Relaxed structures: Ta2C

Biaxial strain was applied to Ta2C in the (10-10) plane. Positive strain is tensile. The atoms and the rest of the lattice relaxed, so that the only stress is the imposed one.

Ta2C (P-3m1), -1.5% biaxial strain in the (10-10) plane, relaxed in r2SCAN (VASP):
{"group": "C2/m", "cell": {"a": 5.452, "b": 3.067, "c": 4.871, "beta": 90.48}, "sites": [["C", "2a", 0, 0, 0], ["Ta", "4i", 0.1655, 0.5, 0.7454]]}

Ta2C (P-3m1), -1.5% biaxial strain in the (10-10) plane, relaxed in PBEsol (VASP):
{"group": "C2/m", "cell": {"a": 5.423, "b": 3.051, "c": 4.849, "beta": 90.54}, "sites": [["C", "2a", 0, 0, 0], ["Ta", "4i", 0.1656, 0.5, 0.7457]]}

Ta2C (P-3m1), -3% biaxial strain in the (10-10) plane, relaxed in r2SCAN (VASP):
{"group": "C2/m", "cell": {"a": 5.515, "b": 3.021, "c": 4.797, "beta": 91.04}, "sites": [["C", "2a", 0, 0, 0], ["Ta", "4i", 0.1636, 0.5, 0.7443]]}

Ta2C (P-3m1), -3% biaxial strain in the (10-10) plane, relaxed in PBEsol (VASP):
{"group": "C2/m", "cell": {"a": 5.488, "b": 3.004, "c": 4.775, "beta": 91.17}, "sites": [["C", "2a", 0, 0, 0], ["Ta", "4i", 0.1641, 0.5, 0.7446]]}

Ta2C (P-3m1), -4.5% biaxial strain in the (10-10) plane, relaxed in r2SCAN (VASP):
{"group": "C2/m", "cell": {"a": 5.581, "b": 2.974, "c": 4.723, "beta": 91.55}, "sites": [["C", "2a", 0, 0, 0], ["Ta", "4i", 0.162, 0.5, 0.7433]]}

Ta2C (P-3m1), -4.5% biaxial strain in the (10-10) plane, relaxed in PBEsol (VASP):
{"group": "C2/m", "cell": {"a": 5.554, "b": 2.958, "c": 4.701, "beta": 91.75}, "sites": [["C", "2a", 0, 0, 0], ["Ta", "4i", 0.1625, 0.5, 0.7436]]}

Ta2C (P-3m1), -4.5% biaxial strain in the (10-10) plane, other dimensions held, relaxed in r2SCAN (VASP):
{"group": "C2/m", "cell": {"a": 5.394, "b": 2.974, "c": 4.723, "beta": 90.0}, "sites": [["C", "2a", 0, 0, 0], ["Ta", "4i", 0.1666, 0.5, 0.2579]]}

Ta2C (P-3m1), -4.5% biaxial strain in the (10-10) plane, other dimensions held, relaxed in PBEsol (VASP):
{"group": "C2/m", "cell": {"a": 5.365, "b": 2.958, "c": 4.701, "beta": 90.0}, "sites": [["C", "2a", 0, 0, 0], ["Ta", "4i", 0.1671, 0.5, 0.2578]]}
